Relaxed structures: Mg3Hf3NiPd5

Hydrostatic pressure was applied to Mg3Hf3NiPd5. The atoms and the lattice relaxed at each pressure.

Mg3Hf3NiPd5 (Cmm2), relaxed in HSE12s:
{"group": "Cmm2", "cell": {"a": 4.593, "b": 13.793, "c": 6.532}, "sites": [["Hf", "2a", 0, 0, 0.4931], ["Hf", "4e", 0, 0.3355, 0.4947], ["Mg", "2a", 0, 0, 0.0035], ["Mg", "4e", 0, 0.3369, 0.0004], ["Ni", "2b", 0, 0.5, 0.2898], ["Pd", "2b", 0, 0.5, 0.7378], ["Pd", "4e", 0, 0.1671, 0.742], ["Pd", "4e", 0, 0.1684, 0.2508]]}

Mg3Hf3NiPd5 (Cmm2), relaxed in HSE06:
{"group": "Cmm2", "cell": {"a": 4.592, "b": 13.794, "c": 6.53}, "sites": [["Hf", "2a", 0, 0, 0.4931], ["Hf", "4e", 0, 0.3356, 0.4947], ["Mg", "2a", 0, 0, 0.0038], ["Mg", "4e", 0, 0.3369, 0.0004], ["Ni", "2b", 0, 0.5, 0.2887], ["Pd", "2b", 0, 0.5, 0.7385], ["Pd", "4e", 0, 0.1671, 0.742], ["Pd", "4e", 0, 0.1686, 0.2509]]}

Mg3Hf3NiPd5 (Cmm2), at 4 GPa, relaxed in r2SCAN:
{"group": "Cmm2", "cell": {"a": 4.539, "b": 13.632, "c": 6.395}, "sites": [["Hf", "2a", 0, 0, 0.4925], ["Hf", "4e", 0, 0.3359, 0.4948], ["Mg", "2a", 0, 0, 0.0042], ["Mg", "4e", 0, 0.3378, 0.0007], ["Ni", "2b", 0, 0.5, 0.2808], ["Pd", "2b", 0, 0.5, 0.7462], ["Pd", "4e", 0, 0.1675, 0.747], ["Pd", "4e", 0, 0.169, 0.2457]]}

Mg3Hf3NiPd5 (Cmm2), at 4 GPa, relaxed in PBEsol:
{"group": "Cmm2", "cell": {"a": 4.515, "b": 13.565, "c": 6.361}, "sites": [["Hf", "2a", 0, 0, 0.4925], ["Hf", "4e", 0, 0.3358, 0.4949], ["Mg", "2a", 0, 0, 0.0043], ["Mg", "4e", 0, 0.3378, 0.0006], ["Ni", "2b", 0, 0.5, 0.2806], ["Pd", "2b", 0, 0.5, 0.745], ["Pd", "4e", 0, 0.1675, 0.7471], ["Pd", "4e", 0, 0.1693, 0.2462]]}

Mg3Hf3NiPd5 (Cmm2), at 4 GPa, relaxed in HSE12s:
{"group": "Cmm2", "cell": {"a": 4.543, "b": 13.644, "c": 6.439}, "sites": [["Hf", "2a", 0, 0, 0.4928], ["Hf", "4e", 0, 0.3356, 0.4946], ["Mg", "2a", 0, 0, 0.004], ["Mg", "4e", 0, 0.3374, 0.0005], ["Ni", "2b", 0, 0.5, 0.2838], ["Pd", "2b", 0, 0.5, 0.7436], ["Pd", "4e", 0, 0.1673, 0.7469], ["Pd", "4e", 0, 0.1687, 0.2459]]}

Mg3Hf3NiPd5 (Cmm2), at 4 GPa, relaxed in HSE06:
{"group": "Cmm2", "cell": {"a": 4.545, "b": 13.651, "c": 6.434}, "sites": [["Hf", "2a", 0, 0, 0.4928], ["Hf", "4e", 0, 0.3357, 0.4946], ["Mg", "2a", 0, 0, 0.0041], ["Mg", "4e", 0, 0.3374, 0.0005], ["Ni", "2b", 0, 0.5, 0.283], ["Pd", "2b", 0, 0.5, 0.7441], ["Pd", "4e", 0, 0.1673, 0.7466], ["Pd", "4e", 0, 0.1689, 0.2462]]}

Mg3Hf3NiPd5 (Cmm2), at 8 GPa, relaxed in r2SCAN (doubtful: two programs disagree under PBEsol):
{"group": "Cmm2", "cell": {"a": 4.499, "b": 13.512, "c": 6.325}, "sites": [["Hf", "2a", 0, 0, 0.4923], ["Hf", "4e", 0, 0.3361, 0.4947], ["Mg", "2a", 0, 0, 0.0045], ["Mg", "4e", 0, 0.338, 0.0008], ["Ni", "2b", 0, 0.5, 0.2763], ["Pd", "2b", 0, 0.5, 0.7507], ["Pd", "4e", 0, 0.1676, 0.7502], ["Pd", "4e", 0, 0.1692, 0.2425]]}

Mg3Hf3NiPd5 (Cmm2), at 8 GPa, relaxed in PBEsol (doubtful: two programs disagree under PBEsol):
{"group": "Cmm2", "cell": {"a": 4.463, "b": 13.407, "c": 6.322}, "sites": [["Hf", "2a", 0, 0, 0.5078], ["Hf", "4e", 0, 0.336, 0.5052], ["Mg", "2a", 0, 0, 0.9952], ["Mg", "4e", 0, 0.338, 0.9992], ["Ni", "2b", 0, 0.5, 0.7248], ["Pd", "2b", 0, 0.5, 0.2498], ["Pd", "4e", 0, 0.1676, 0.2491], ["Pd", "4e", 0, 0.1694, 0.7577]]}

Mg3Hf3NiPd5 (Cmm2), at 8 GPa, relaxed in HSE12s:
{"group": "Cmm2", "cell": {"a": 4.5, "b": 13.515, "c": 6.366}, "sites": [["Hf", "2a", 0, 0, 0.4925], ["Hf", "4e", 0, 0.3357, 0.4946], ["Mg", "2a", 0, 0, 0.0043], ["Mg", "4e", 0, 0.3377, 0.0006], ["Ni", "2b", 0, 0.5, 0.2789], ["Pd", "2b", 0, 0.5, 0.7485], ["Pd", "4e", 0, 0.1674, 0.7504], ["Pd", "4e", 0, 0.1689, 0.2423]]}

Mg3Hf3NiPd5 (Cmm2), at 8 GPa, relaxed in HSE06:
{"group": "Cmm2", "cell": {"a": 4.501, "b": 13.52, "c": 6.364}, "sites": [["Hf", "2a", 0, 0, 0.4925], ["Hf", "4e", 0, 0.3358, 0.4946], ["Mg", "2a", 0, 0, 0.0045], ["Mg", "4e", 0, 0.3377, 0.0007], ["Ni", "2b", 0, 0.5, 0.2782], ["Pd", "2b", 0, 0.5, 0.7487], ["Pd", "4e", 0, 0.1674, 0.75], ["Pd", "4e", 0, 0.1691, 0.2428]]}

Mg3Hf3NiPd5 (Cmm2), at 16 GPa, relaxed in r2SCAN (doubtful: two programs disagree under PBEsol):
{"group": "Cmm2", "cell": {"a": 4.344, "b": 13.03, "c": 6.423}, "sites": [["Hf", "2a", 0, 0, 0.491], ["Hf", "4e", 0, 0.336, 0.4947], ["Mg", "2a", 0, 0, 0.0058], ["Mg", "4e", 0, 0.3374, 0.0016], ["Ni", "2b", 0, 0.5, 0.2619], ["Pd", "2b", 0, 0.5, 0.7619], ["Pd", "4e", 0, 0.1674, 0.7591], ["Pd", "4e", 0, 0.1685, 0.2343]]}

Mg3Hf3NiPd5 (Cmm2), at 16 GPa, relaxed in PBEsol (doubtful: two programs disagree under PBEsol):
{"group": "Cmm2", "cell": {"a": 4.27, "b": 12.792, "c": 6.519}, "sites": [["Hf", "2a", 0, 0, 0.4906], ["Hf", "4e", 0, 0.3357, 0.4948], ["Mg", "2a", 0, 0, 0.0063], ["Mg", "4e", 0, 0.3372, 0.0018], ["Ni", "2b", 0, 0.5, 0.2568], ["Pd", "2b", 0, 0.5, 0.763], ["Pd", "4e", 0, 0.1672, 0.7619], ["Pd", "4e", 0, 0.1682, 0.2331]]}

Mg3Hf3NiPd5 (Cmm2), at 16 GPa, relaxed in HSE12s:
{"group": "Cmm2", "cell": {"a": 4.417, "b": 13.263, "c": 6.281}, "sites": [["Hf", "2a", 0, 0, 0.4919], ["Hf", "4e", 0, 0.336, 0.4945], ["Mg", "2a", 0, 0, 0.005], ["Mg", "4e", 0, 0.3379, 0.0009], ["Ni", "2b", 0, 0.5, 0.2702], ["Pd", "2b", 0, 0.5, 0.7566], ["Pd", "4e", 0, 0.1675, 0.7555], ["Pd", "4e", 0, 0.1691, 0.2371]]}

Mg3Hf3NiPd5 (Cmm2), at 16 GPa, relaxed in HSE06:
{"group": "Cmm2", "cell": {"a": 4.419, "b": 13.27, "c": 6.281}, "sites": [["Hf", "2a", 0, 0, 0.4919], ["Hf", "4e", 0, 0.336, 0.4946], ["Mg", "2a", 0, 0, 0.0051], ["Mg", "4e", 0, 0.3379, 0.0009], ["Ni", "2b", 0, 0.5, 0.2701], ["Pd", "2b", 0, 0.5, 0.7565], ["Pd", "4e", 0, 0.1675, 0.7549], ["Pd", "4e", 0, 0.1692, 0.2379]]}
